Monoclinic Li2CuTaS4 from first principles

Li2CuTaS4 was modelled from Cu3SbS4 (Pmn21) by replacing 66.7% of the Cu by Li in an ordered pattern, then replacing Sb by Ta.

Method
We optimised the atoms and lattice with plane-wave r2SCAN in VASP, keeping the symmetry. We then ran the hybrid HSE06 (VASP) on the result.

Computing times, on virtual CPUs of a shared Intel Xeon server
Method | k-points | One run
r2SCAN (VASP) | 3×4×4 | not given
r2SCAN (GPAW) | 3×4×4 | 5.4 min on 8 CPUs
LC-ωPBE (VASP) | 2×2×2 | not given
HSE06 (VASP) | 2×2×2 | not given
One run is the wall time to compute the 16-atom cell from scratch, at fixed geometry with those k-points, plus any analysis of its bands, orbitals and charges, which differs between methods.

The formation energy's elemental references include the S8 molecule.

Properties
Band gap (eV): r2SCAN gives 1.75, HSE06 gives 2.59
Formation energy (eV/atom): r2SCAN gives −1.149
Volume per atom (Å³): r2SCAN gives 20.65
Harmonic-mean electron mass (m_e): r2SCAN gives 1.267

In r2SCAN the gap is indirect; the valence edge is mainly Cu d and S p; the conduction edge is mainly Ta d. LC-ωPBE typically makes a semiconductor's gap 4.5 eV too wide. The hybrid LC-ωPBE in the program VASP disagrees on the band gap, giving 7.54 eV.

Stability
At 0 K, the machine-learned potential PET-MAD-S 1.6 finds no imaginary vibration in a supercell of 64 atoms.

Structure
The crystal is monoclinic (Pc). Its primitive cell in POSCAR format:
Li2CuTaS4
1.0
0 0.0307 7.8259
6.6628 0 0
0 6.3378 0.0039
S Li Cu Ta
8 4 2 2
Direct
0.9892 0.8486 0.3865
0.4892 0.1514 0.8865
0.0099 0.1845 0.8582
0.5099 0.8155 0.3582
0.2611 0.6543 0.8876
0.2394 0.3232 0.3663
0.7394 0.6768 0.8663
0.7611 0.3457 0.3876
0.0017 0.8404 0.9956
0.5017 0.1596 0.4956
0.247 0.6662 0.4989
0.747 0.3338 0.9989
0.2531 0.3253 0.0041
0.7531 0.6747 0.5041
0.9985 0.1748 0.4984
0.4985 0.8252 0.9984